Relaxed structures: Pb7Se3Te4

The Se and Te atoms of Pb7Se3Te4 were arranged in different patterns on the sites that they share. All patterns used one cell of 14 atoms with 7 of these sites, and the atoms and the lattice relaxed.

Pb7Se3Te4 (R3m), relaxed in PBEsol (VASP):
{"group": "R3m", "cell": {"a": 4.452, "c": 76.288}, "sites": [["Pb", "3a", 0, 0, 0.0757], ["Pb", "3a", 0, 0, 0.2144], ["Pb", "3a", 0, 0, 0.3588], ["Pb", "3a", 0, 0, 0.4974], ["Pb", "3a", 0, 0, 0.642], ["Pb", "3a", 0, 0, 0.7865], ["Pb", "3a", 0, 0, 0.9251], ["Se", "3a", 0, 0, 0.142], ["Se", "3a", 0, 0, 0.4309], ["Se", "3a", 0, 0, 0.5699], ["Te", "3a", 0, 0, 0.0004], ["Te", "3a", 0, 0, 0.2837], ["Te", "3a", 0, 0, 0.7171], ["Te", "3a", 0, 0, 0.856]]}

Pb7Se3Te4 (R-3m), R-3m order with 43% unlike pairs, relaxed in PBEsol (VASP):
{"group": "R-3m", "cell": {"a": 4.453, "c": 76.261}, "sites": [["Pb", "3b", 0, 0, 0.5], ["Pb", "6c", 0, 0, 0.0724], ["Pb", "6c", 0, 0, 0.2169], ["Pb", "6c", 0, 0, 0.3553], ["Se", "3a", 0, 0, 0], ["Se", "6c", 0, 0, 0.4278], ["Te", "6c", 0, 0, 0.1416], ["Te", "6c", 0, 0, 0.2861]]}

Pb7Se3Te4 (R-3m), R-3m order with 29% unlike pairs, relaxed in r2SCAN (VASP):
{"group": "R-3m", "cell": {"a": 4.513, "c": 77.311}, "sites": [["Pb", "3b", 0, 0, 0.5], ["Pb", "6c", 0, 0, 0.0722], ["Pb", "6c", 0, 0, 0.2109], ["Pb", "6c", 0, 0, 0.3554], ["Se", "3a", 0, 0, 0], ["Se", "6c", 0, 0, 0.1445], ["Te", "6c", 0, 0, 0.2862], ["Te", "6c", 0, 0, 0.4306]]}

Pb7Se3Te4 (R-3m), R-3m order with 29% unlike pairs, relaxed in PBEsol (VASP):
{"group": "R-3m", "cell": {"a": 4.452, "c": 76.286}, "sites": [["Pb", "3a", 0, 0, 0], ["Pb", "6c", 0, 0, 0.1447], ["Pb", "6c", 0, 0, 0.2892], ["Pb", "6c", 0, 0, 0.4278], ["Se", "3b", 0, 0, 0.5], ["Se", "6c", 0, 0, 0.3555], ["Te", "6c", 0, 0, 0.0694], ["Te", "6c", 0, 0, 0.2138]]}

Pb7Se3Te4 (R-3m), R-3m order with 14% unlike pairs, relaxed in r2SCAN (VASP):
{"group": "R-3m", "cell": {"a": 4.513, "c": 77.315}, "sites": [["Pb", "3a", 0, 0, 0], ["Pb", "6c", 0, 0, 0.1445], ["Pb", "6c", 0, 0, 0.2833], ["Pb", "6c", 0, 0, 0.4336], ["Se", "3b", 0, 0, 0.5], ["Se", "6c", 0, 0, 0.2111], ["Te", "6c", 0, 0, 0.075], ["Te", "6c", 0, 0, 0.3583]]}

Pb7Se3Te4 (R-3m), R-3m order with 14% unlike pairs, relaxed in PBEsol (VASP):
{"group": "R-3m", "cell": {"a": 4.453, "c": 76.283}, "sites": [["Pb", "3a", 0, 0, 0], ["Pb", "6c", 0, 0, 0.1445], ["Pb", "6c", 0, 0, 0.2832], ["Pb", "6c", 0, 0, 0.4337], ["Se", "3b", 0, 0, 0.5], ["Se", "6c", 0, 0, 0.2111], ["Te", "6c", 0, 0, 0.0751], ["Te", "6c", 0, 0, 0.3583]]}
